Relaxed structures: MgPbF6

In MgPbF6, every Mg atom was replaced by Ca or Cd. Each began in the structure of MgPbF6, and the atoms and the lattice relaxed within its symmetry.

MgPbF6 (R-3), relaxed in PBEsol+D3 (SIESTA):
{"group": "R-3", "cell": {"a": 5.037, "c": 14.316}, "sites": [["F", "18f", 0.0014, 0.6782, 0.4189], ["Mg", "3b", 0, 0, 0.5], ["Pb", "3a", 0, 0, 0]]}

CaPbF6 (R-3), relaxed in PBEsol (our DFT code) (doubtful: it relaxed to a cell whose proportions differ from the given one's by over 8%):
{"group": "R-3", "cell": {"a": 5.843, "c": 14.987}, "sites": [["Ca", "3b", 0, 0, 0.5], ["F", "18f", 0.014, 0.4199, 0.7468], ["Pb", "3a", 0, 0, 0]]}

CaPbF6 (R-3), relaxed in PBEsol+D3 (SIESTA) (doubtful: it relaxed to a cell whose proportions differ from the given one's by over 8%):
{"group": "R-3", "cell": {"a": 5.18, "c": 15.863}, "sites": [["Ca", "3b", 0, 0, 0.5], ["F", "18f", 0.0053, 0.3447, 0.5872], ["Pb", "3a", 0, 0, 0]]}

CdPbF6 (R-3), relaxed in r2SCAN (our DFT code):
{"group": "R-3", "cell": {"a": 5.311, "c": 15.332}, "sites": [["Cd", "3b", 0, 0, 0.5], ["F", "18f", 0.0105, 0.6892, 0.0797], ["Pb", "3a", 0, 0, 0]]}

CdPbF6 (R-3), relaxed in PBEsol (our DFT code):
{"group": "R-3", "cell": {"a": 5.475, "c": 15.078}, "sites": [["Cd", "3b", 0, 0, 0.5], ["F", "18f", 0.0115, 0.641, 0.7471], ["Pb", "3a", 0, 0, 0]]}

CdPbF6 (R-3), relaxed in HSE06 (our DFT code) (doubtful: it relaxed to a cell whose proportions differ from the given one's by over 8%):
{"group": "R-3", "cell": {"a": 5.748, "c": 14.912}, "sites": [["Cd", "3b", 0, 0, 0.5], ["F", "18f", 0.0143, 0.4101, 0.7466], ["Pb", "3a", 0, 0, 0]]}

CdPbF6 (R-3), relaxed in PBEsol+D3 (SIESTA):
{"group": "R-3", "cell": {"a": 5.137, "c": 15.449}, "sites": [["Cd", "3b", 0, 0, 0.5], ["F", "18f", 0.0055, 0.3492, 0.414], ["Pb", "3a", 0, 0, 0]]}

CdPbF6 (R-3), held on the lattice of MgPbF6, relaxed in r2SCAN (our DFT code):
{"group": "R-3", "cell": {"a": 5.185, "c": 14.166}, "sites": [["Cd", "3b", 0, 0, 0.5], ["F", "18f", 0.0075, 0.6496, 0.4151], ["Pb", "3a", 0, 0, 0]]}

CdPbF6 (R-3), held on the lattice of MgPbF6, relaxed in PBEsol (our DFT code):
{"group": "R-3", "cell": {"a": 5.302, "c": 14.125}, "sites": [["Cd", "3b", 0, 0, 0.5], ["F", "18f", 0.0022, 0.3492, 0.5845], ["Pb", "3a", 0, 0, 0]]}

CdPbF6 (R-3), held on the lattice of MgPbF6, relaxed in HSE06 (our DFT code):
{"group": "R-3", "cell": {"a": 5.449, "c": 14.024}, "sites": [["Cd", "3b", 0, 0, 0.5], ["F", "18f", 0.0034, 0.6888, 0.0817], ["Pb", "3a", 0, 0, 0]]}

CdPbF6 (R-3), held on the lattice of MgPbF6, relaxed in PBEsol+D3 (SIESTA):
{"group": "R-3", "cell": {"a": 5.04, "c": 14.318}, "sites": [["Cd", "3b", 0, 0, 0.5], ["F", "18f", 0.0147, 0.7081, 0.7493], ["Pb", "3a", 0, 0, 0]]}
